Tetragonal Er4Co3Ga16 from first principles

The starting structure is Materials Project mp-862806.

Method
VASP relaxed the atoms and the lattice in PBE, with PBE PAW potentials (Co, Ga_d, Er_3), a 520 eV cutoff, Gaussian smearing of 0.1 eV and 5×5×3 k-points along the computed cell's own vectors. The spins are collinear and spin–orbit coupling is left out, so no moment has an orbital part. An atom's moment is the part within a sphere round it, so the atoms' moments needn't add up to the cell's.

Computing times, on virtual CPUs of a shared Intel Xeon server
Method | k-points | Work | Runs | Total CPU time
PBE (VASP) | 5×5×3 | 1 cell of 23 atoms, relaxed | 4 | 4.8 h
A total includes any relaxation, mostly from another method's geometry, and further runs for band edges, spin states, other properties or references, whose cells and meshes can differ.

The 4f electrons of Er are frozen in the core, as in Er³⁺, so no computed moment includes theirs. By Hund's rules the free ion has 9 μB, from spin and orbit together, and a crystal's field can lower that. The PBE formation energy is against the pure elements, each relaxed by the same method, and has no fitted corrections. In a test on known compounds, such values lay typically 0.05 eV per atom from measured enthalpies, and over 0.18 in one case of ten. It doesn't show whether the crystal is stable against other compounds.

Results
Net spin moment of the 23-atom cell, without the 4f electrons of Er: PBE gives 0.00 μB
Formation energy: PBE gives −0.497 eV/atom
Volume: PBE gives 17.36 Å³ per atom

In PBE the state given has no atom with a moment of 0.1 μB or more, and no gap or one of under 0.1 eV. Its spins started with sizes of 2.5 μB on Co. The crystal was first relaxed from a start with parallel spins, and two other patterns of signs were then tried at that geometry. Both ended with much the same moments as the first. An order that wasn't tried may lie lower. The relaxation kept the symmetry of the atoms and their starting spins. Any distortions of under 0.02 Å were then averaged out.

Structure
The crystal is tetragonal (P4/mmm). Its 23-atom cell in extended XYZ format, in Å:
23
Lattice="6.0064 0 0 0 6.0064 0 0 0 11.0646" pbc="T T T"
Co 3.003 0 5.532
Co 0 3.003 5.532
Co 3.003 3.003 0
Ga 3.003 3.003 2.41
Ga 3.003 3.003 8.655
Ga 0 0 2.156
Ga 0 0 8.909
Ga 4.687 4.687 0
Ga 1.32 1.32 0
Ga 4.687 1.32 0
Ga 1.32 4.687 0
Ga 4.503 4.503 4.248
Ga 1.503 1.503 4.248
Ga 4.503 1.503 6.817
Ga 1.503 4.503 6.817
Ga 1.503 1.503 6.817
Ga 4.503 4.503 6.817
Ga 4.503 1.503 4.248
Ga 1.503 4.503 4.248
Er 3.003 0 2.16
Er 3.003 0 8.904
Er 0 3.003 8.904
Er 0 3.003 2.16

Spin moments in μB, without the 4f electrons of Er, in the same order of atoms:
PBE: 0.00 0.00 0.00 0.00 0.00 0.00 0.00 0.00 0.00 0.00 0.00 0.00 0.00 0.00 0.00 0.00 0.00 0.00 0.00 0.00 0.00 0.00 0.00